Relaxed structures: TaC

Films of TaC with (110) faces were cut to different thicknesses. Each has the bulk's composition, and bare surfaces. The in-plane lattice was held at the bulk's, and all atoms relaxed.

The (110) surface of TaC (Fm-3m), 4.7 Å film, relaxed in PBEsol (GPAW):
6
Lattice="3.1419 0 0 0 4.4433 0 0 0 16.1421" pbc="T T F"
C 1.571 0 6.489
Ta 1.571 2.222 6.657
Ta 0 0 8.071
C 0 2.222 8.071
Ta 1.571 2.222 9.485
C 1.571 0 9.654
